Relaxed structures: HfCuF6

The Cu and Hf atoms of HfCuF6 were arranged in different patterns on the sites that they share. All patterns used one cell of 24 atoms with 6 of these sites, and the atoms and the lattice relaxed.

HfCuF6 (R-3), spin-polarized, relaxed in PBEsol (VASP):
{"group": "R-3", "cell": {"a": 5.419, "c": 13.841}, "sites": [["Cu", "3a", 0, 0, 0], ["F", "18f", 0.0008, 0.5837, 0.2496], ["Hf", "3b", 0, 0, 0.5]]}
